Ag2CaGe (Fm-3m)

Ag2CaGe was modelled from Li2CaGe (Fm-3m) by replacing Li by Ag.

Structure relaxed by r2SCAN in our DFT code. Also run on that structure: RPA@r2SCAN (VASP). Relaxed separately: the hybrid HSE06 (our DFT code) and PBEsol (our DFT code).

Computing times, on virtual CPUs of a shared AMD EPYC server
Method | k-points | One run
r2SCAN (our DFT code) | 11×11×11 | 21 s on 1 CPU
r2SCAN (VASP) | 11×11×11 | not given
PBEsol (our DFT code) | 11×11×11 | 14 s on 1 CPU
SCAN (GPAW) | 11×11×11 | not given
OFR2 (VASP) | 11×11×11 | not given
HSEsol (our DFT code) | 10×10×10 | 25 s on 8 CPUs
HSE06 (our DFT code) | 10×10×10 | 27 s on 8 CPUs
RPA@r2SCAN (VASP) | n/a | not given
One run is the wall time to compute the 4-atom cell from scratch, at fixed geometry with those k-points, plus any analysis of its bands, orbitals and charges, which differs between methods. The RPA's time for a cell covers about twenty starts of its program, on the primitive cell and several k-meshes, which count as one run.

A machine-learned potential finds that this structure, once disturbed, distorts and gains at least 116 meV per atom. The RPA's numerical error is about 5 meV per atom in a crystal with a clear gap and 15 in one without, or at times three times that, so it doesn't resolve smaller differences. The Fermi velocity is from interpolated bands, which at times puts it 10 to 20% too low. HSE06 tends to make a metal's bands too wide and its moments too large, so a GGA is often nearer to measurement. The density of states is a broadened average over interpolated bands, and can be 20% or more from the value at the Fermi level itself.

Property | r2SCAN | HSE06 | PBEsol | RPA@r2SCAN
Formation energy (eV/atom) | −0.191 | −0.191 | −0.226 | −0.145
Volume per atom (Å³) | 19.80 | 20.16 | 19.24 | n/a
Bulk modulus (GPa) | n/a | 60 | n/a | n/a
Density of states at E_F (states/eV per atom) | 0.19 | 0.16 | 0.23 | n/a
Shear modulus (GPa) | n/a | 6 | n/a | n/a
Highest phonon at Γ (cm⁻¹) | n/a | 205 | 212 | n/a
Mean Fermi velocity (10⁵ m/s) | 8.8 | 9.5 | 8.5 | n/a

It has no band gap in r2SCAN. It has none in HSEsol or HSE06 either.

At 0 K, r2SCAN finds almost no stiffness against one strain, though local-orbital vdW-DF-C09 in the program SIESTA finds no imaginary vibration at the zone centre.

The crystal is cubic (Fm-3m). Its primitive cell in extended XYZ format, in Å:
4
Lattice="0 3.4086 3.4086 3.4086 0 3.4086 3.4086 3.4086 0" pbc="T T T"
Ag 1.704 1.704 1.704
Ag 5.113 5.113 5.113
Ca 0 0 0
Ge 3.409 3.409 3.409